Computed properties of PbSn2HgSe4 (Cmmm)

This crystal was derived from PbSn2HgTe4 (P2/m) by rearranging the Sn and Pb atoms into a pattern of space group Cmmm, then replacing Te by Se.

Method
VASP relaxed the cell in r2SCAN, with PBE PAW potentials (Se, Sn_d, Hg, Pb_d), a 450 eV cutoff, Gaussian smearing of 0.1 eV. A copy was also relaxed with PBEsol (VASP) and the machine-learned potential PET-MAD-S 1.6.

Computing times, on virtual CPUs of a shared Intel Xeon server
Method | k-points | One run
r2SCAN (VASP) | 5×5×8 | not given
r2SCAN (GPAW) | 5×5×8 | 3.4 min on 8 CPUs
PBEsol (VASP) | 5×5×8 | not given
MGGAC (VASP) | 5×5×8 | not given
rSCAN (GPAW) | 5×5×8 | 3.7 min on 6 CPUs
HSE06 (VASP) | 4×4×8 | not given
PET-MAD-S 1.6 | n/a | under 1 s on 1 CPU
One run is the wall time to compute the 8-atom cell from scratch, at fixed geometry with those k-points, plus any analysis of its bands, orbitals and charges, which differs between methods. HSE06 (VASP) takes its exact exchange from every second k-point along each axis.

A machine-learned potential finds that this structure, once disturbed, distorts and gains at least 6 meV per atom. The density of states is a broadened average over interpolated bands, and can be 20% or more from the value at the Fermi level itself.

Properties
Method | Formation energy (eV/atom) | Volume per atom (Å³) | Bulk modulus (GPa) | Density of states at E_F (states/eV per atom)
r2SCAN | −0.390 | 26.81 | n/a | 0.13
PBEsol | −0.372 | 25.89 | n/a | 0.17
PET-MAD-S 1.6 | −0.409 | 26.87 | 53 | n/a

It has no band gap in r2SCAN. It has none in HSE06 either.

Stability
At 0 K, PET-MAD-S 1.6 finds it unstable, with imaginary vibration at the zone centre (down to 63i cm⁻¹).

Structure
The crystal is orthorhombic (Cmmm). Its primitive cell in POSCAR format:
PbSn2HgSe4
1.0
7.3417 0 0.0417
-2.5451 0 6.8866
0 -4.233 0
Pb Sn Se Hg
1 2 4 1
Direct
0 0.5 0.5
0.5 0.5 0
0 0 0
0.2618 0.7618 0
0.7382 0.2382 0
0.2532 0.2468 0.5
0.7468 0.7532 0.5
0.5 0 0.5